Relaxed structures: CsLiCu2Br4

In CsLiCu2Br4, a fraction x of the Cu atoms was replaced by Ag. Every composition used one cell of 8 atoms with 2 of these sites, and the atoms and the lattice relaxed.

CsLiCu2Br4 (I222), relaxed in mBEEF (VASP):
{"group": "I222", "cell": {"a": 6.681, "b": 8.751, "c": 9.425}, "sites": [["Br", "8k", 0.2295, 0.1562, 0.3428], ["Cs", "2a", 0, 0, 0], ["Cu", "4j", 0, 0.5, 0.135], ["Li", "2c", 0, 0, 0.5]]}

CsLiCu2Br4 (I222), relaxed in PBE0 (our DFT code):
{"group": "I222", "cell": {"a": 6.741, "b": 8.646, "c": 9.313}, "sites": [["Br", "8k", 0.2318, 0.1582, 0.3405], ["Cs", "2a", 0, 0, 0], ["Cu", "4j", 0, 0.5, 0.1451], ["Li", "2c", 0, 0, 0.5]]}

CsLiCu2Br4 (I222), relaxed in BLYP (SIESTA):
{"group": "I222", "cell": {"a": 6.841, "b": 8.651, "c": 9.397}, "sites": [["Br", "8k", 0.2303, 0.1617, 0.3366], ["Cs", "2a", 0, 0, 0], ["Cu", "4j", 0, 0.5, 0.1372], ["Li", "2c", 0, 0, 0.5]]}

CsLiCuAgBr4 (C2), relaxed in PBEsol (our DFT code):
{"group": "C2", "cell": {"a": 10.455, "b": 9.02, "c": 6.755, "beta": 128.69}, "sites": [["Ag", "2b", 0, 0.639, 0.5], ["Br", "4c", 0.1639, 0.3379, 0.3917], ["Br", "4c", 0.1812, 0.6695, 0.9688], ["Cs", "2a", 0, 0.9994, 0], ["Cu", "2b", 0, 0.3422, 0.5], ["Li", "2a", 0, 0.5044, 0]]}

CsLiCuAgBr4 (C2), relaxed in r2SCAN (our DFT code):
{"group": "C2", "cell": {"a": 10.601, "b": 9.117, "c": 6.888, "beta": 128.55}, "sites": [["Ag", "2b", 0, 0.64, 0.5], ["Br", "4c", 0.1614, 0.3403, 0.3901], ["Br", "4c", 0.1787, 0.6669, 0.9665], ["Cs", "2a", 0, 0.9992, 0], ["Cu", "2b", 0, 0.3427, 0.5], ["Li", "2a", 0, 0.5036, 0]]}

CsLiCuAgBr4 (C2), relaxed in PBE0 (our DFT code):
{"group": "C2", "cell": {"a": 10.782, "b": 9.297, "c": 6.931, "beta": 127.91}, "sites": [["Ag", "2b", 0, 0.6473, 0.5], ["Br", "4c", 0.1569, 0.3429, 0.3853], ["Br", "4c", 0.1725, 0.6626, 0.9586], ["Cs", "2a", 0, 0.9984, 0], ["Cu", "2b", 0, 0.3411, 0.5], ["Li", "2a", 0, 0.5021, 0]]}

CsLiCuAgBr4 (C2), relaxed in BLYP (SIESTA):
{"group": "C2", "cell": {"a": 10.843, "b": 9.365, "c": 7.044, "beta": 128.17}, "sites": [["Ag", "2b", 0, 0.6396, 0.5], ["Br", "4c", 0.1612, 0.3399, 0.3873], ["Br", "4c", 0.1768, 0.667, 0.9647], ["Cs", "2a", 0, 0.9983, 0], ["Cu", "2b", 0, 0.3453, 0.5], ["Li", "2a", 0, 0.5031, 0]]}

CsLiAg2Br4 (I222), relaxed in PBEsol (our DFT code):
{"group": "I222", "cell": {"a": 6.962, "b": 7.973, "c": 8.94}, "sites": [["Ag", "4j", 0, 0.5, 0.1611], ["Br", "8k", 0.2094, 0.1815, 0.3351], ["Cs", "2a", 0, 0, 0], ["Li", "2c", 0, 0, 0.5]]}

CsLiAg2Br4 (I222), relaxed in r2SCAN (our DFT code):
{"group": "I222", "cell": {"a": 7.115, "b": 8.077, "c": 9.009}, "sites": [["Ag", "4j", 0, 0.5, 0.1628], ["Br", "8k", 0.2092, 0.1802, 0.3381], ["Cs", "2a", 0, 0, 0], ["Li", "2c", 0, 0, 0.5]]}

CsLiAg2Br4 (I222), relaxed in mBEEF (VASP):
{"group": "I222", "cell": {"a": 7.099, "b": 8.489, "c": 9.335}, "sites": [["Ag", "4j", 0, 0.5, 0.1606], ["Br", "8k", 0.2098, 0.1683, 0.343], ["Cs", "2a", 0, 0, 0], ["Li", "2c", 0, 0, 0.5]]}

CsLiAg2Br4 (I222), relaxed in PBE0 (our DFT code):
{"group": "I222", "cell": {"a": 7.134, "b": 8.282, "c": 9.23}, "sites": [["Ag", "4j", 0, 0.5, 0.1665], ["Br", "8k", 0.2107, 0.1737, 0.3405], ["Cs", "2a", 0, 0, 0], ["Li", "2c", 0, 0, 0.5]]}

CsLiAg2Br4 (I222), relaxed in BLYP (SIESTA):
{"group": "I222", "cell": {"a": 7.268, "b": 8.331, "c": 9.272}, "sites": [["Ag", "4j", 0, 0.5, 0.161], ["Br", "8k", 0.2082, 0.1785, 0.3377], ["Cs", "2a", 0, 0, 0], ["Li", "2c", 0, 0, 0.5]]}
